Relaxed structures: Ga2AlP2As

In Ga2AlP2As, a fraction x of the As atoms was replaced by Sb. Every composition used one cell of 12 atoms with 2 of these sites, and the atoms and the lattice relaxed.

Ga2AlP2As (Fmmm), relaxed in r2SCAN (VASP):
{"group": "Fmmm", "cell": {"a": 5.163, "b": 5.176, "c": 15.476}, "sites": [["Al", "4a", 0, 0, 0], ["As", "4b", 0, 0, 0.5], ["Ga", "8i", 0, 0, 0.3272], ["P", "8i", 0, 0, 0.1638]]}

Ga2AlP2As (Fmmm), relaxed in PBEsol (VASP):
{"group": "Fmmm", "cell": {"a": 5.141, "b": 5.148, "c": 15.446}, "sites": [["Al", "4a", 0, 0, 0], ["As", "4b", 0, 0, 0.5], ["Ga", "8i", 0, 0, 0.3271], ["P", "8i", 0, 0, 0.1638]]}

Ga4Al2P4SbAs (Cmmm), unstable to distortion according to a learned potential, relaxed in PBEsol (VASP):
{"group": "Cmmm", "cell": {"a": 5.249, "b": 15.605, "c": 5.246}, "sites": [["Al", "2a", 0, 0, 0], ["Al", "2c", 0, 0.5, 0.5], ["As", "2d", 0, 0, 0.5], ["Ga", "4i", 0, 0.3189, 0], ["Ga", "4j", 0, 0.1709, 0.5], ["P", "4i", 0, 0.1621, 0], ["P", "4j", 0, 0.3347, 0.5], ["Sb", "2b", 0, 0.5, 0]]}

Ga4Al2P4SbAs (Cmmm), unstable to distortion according to a learned potential, relaxed in r2SCAN-L (VASP):
{"group": "Cmmm", "cell": {"a": 5.274, "b": 15.676, "c": 5.29}, "sites": [["Al", "2a", 0, 0, 0], ["Al", "2c", 0, 0.5, 0.5], ["As", "2d", 0, 0, 0.5], ["Ga", "4i", 0, 0.3193, 0], ["Ga", "4j", 0, 0.1709, 0.5], ["P", "4i", 0, 0.1627, 0], ["P", "4j", 0, 0.3348, 0.5], ["Sb", "2b", 0, 0.5, 0]]}

Ga2AlP2Sb (Fmmm), relaxed in r2SCAN (VASP):
{"group": "Fmmm", "cell": {"a": 5.382, "b": 5.384, "c": 15.818}, "sites": [["Al", "4a", 0, 0, 0], ["Ga", "8i", 0, 0, 0.3208], ["P", "8i", 0, 0, 0.1648], ["Sb", "4b", 0, 0, 0.5]]}

Ga2AlP2Sb (Fmmm), relaxed in PBEsol (VASP):
{"group": "Fmmm", "cell": {"a": 5.344, "b": 5.352, "c": 15.756}, "sites": [["Al", "4a", 0, 0, 0], ["Ga", "8i", 0, 0, 0.3207], ["P", "8i", 0, 0, 0.1641], ["Sb", "4b", 0, 0, 0.5]]}

Ga2AlP2Sb (Fmmm), relaxed in r2SCAN-L (VASP):
{"group": "Fmmm", "cell": {"a": 5.382, "b": 5.396, "c": 15.842}, "sites": [["Al", "4a", 0, 0, 0], ["Ga", "8i", 0, 0, 0.3207], ["P", "8i", 0, 0, 0.1648], ["Sb", "4b", 0, 0, 0.5]]}
